Mn2Fe3Pt2Ni3 (P4/mmm)

Mn2Fe3Pt2Ni3 was derived from Mn2Fe3Co2Ni3 (P4/mmm; itself made from NiFe by substitution) by replacing Co by Pt.

How was it computed?
Structure relaxed by PBEsol in our DFT code. Also run on that structure: the hybrid HSE06 (our DFT code). Relaxed separately: the machine-learned potential PET-OMat-S.

Computing times, on virtual CPUs of a shared AMD EPYC server
Method | k-points | One run
PBEsol (our DFT code) | 14×14×2 | 93 s on 1 CPU
r2SCAN (VASP) | 14×14×2 | not given
HSE06 (our DFT code) | 13×13×2 | 54 s on 16 CPUs
HISS (our DFT code) | 13×13×2 | 69 s on 16 CPUs
PET-OMat-S | n/a | under 1 s on 1 CPU
PBEsol+DMFT (w2dynamics) | 16×16×2 | not given
One run is the wall time to compute the 10-atom cell from scratch, at fixed geometry with those k-points, plus any analysis of its bands, orbitals and charges, which differs between methods. DMFT's k-points and times are for primitive cells, which can have fewer atoms, and one run covers its bands and all the iterations of its loop.

The formation energy's elemental references include antiferromagnetic fcc Mn. HSE06 tends to make a metal's bands too wide and its moments too large, so a GGA is often nearer to measurement. The density of states is a broadened average over interpolated bands, and can be 20% or more from the value at the Fermi level itself. Bulk Mn2Fe3Pt2Ni3 was computed with parallel spins. At its relaxed geometry under PBEsol, the lower of two antiparallel starts ends about 15 meV per magnetic atom lower, so the moment, gap and stability given are not the ground state's.

Where are the atoms?
The crystal is tetragonal (P4/mmm). Its primitive cell in extended XYZ format, in Å:
10
Lattice="2.6468 0 0 0 2.6468 0 0 0 17.4533" pbc="T T T"
Mn 0 0 14.173
Mn 0 0 3.28
Fe 0 0 10.365
Fe 0 0 0
Fe 0 0 7.088
Pt 1.323 1.323 12.241
Pt 1.323 1.323 5.212
Ni 1.323 1.323 15.845
Ni 1.323 1.323 1.608
Ni 1.323 1.323 8.727

What is known of its stability?
At 0 K, PBEsol finds no imaginary vibration at the zone centre.

What does the calculation predict?
Property | PBEsol | HSE06 | PET-OMat-S
Formation energy (eV/atom) | −0.048 | n/a | −0.110
Spin moment per atom (μB) | 1.77 | 2.07 | n/a
Volume per atom (Å³) | 12.23 | n/a | 12.79
Bulk modulus (GPa) | n/a | n/a | 172
Density of states at E_F (states/eV per atom) | 0.87 | 0.33 | n/a
Highest phonon at Γ (cm⁻¹) | 282 | n/a | 257

It has no band gap in PBEsol, and the states at the Fermi level are mainly Fe d, Mn d and Ni d. It has none in HSE06 or HISS either. r2SCAN in our DFT code has no result, as it relaxes the parent to another structure. Dynamical mean-field theory (PBEsol+DMFT in w2dynamics; U = 6.6 eV and J = 0.82 eV on Fe d; U = 6 eV and J = 0.76 eV on Mn d; U = 8.5 eV and J = 0.93 eV on Ni d) describes the paramagnet at 600 K. Such results depend on U and J. The paramagnet is a bad metal, in which d electrons of Mn and Fe scatter too strongly to form quasiparticles, so it has no mass enhancement. It has unscreened d moments of up to 3.5 μB.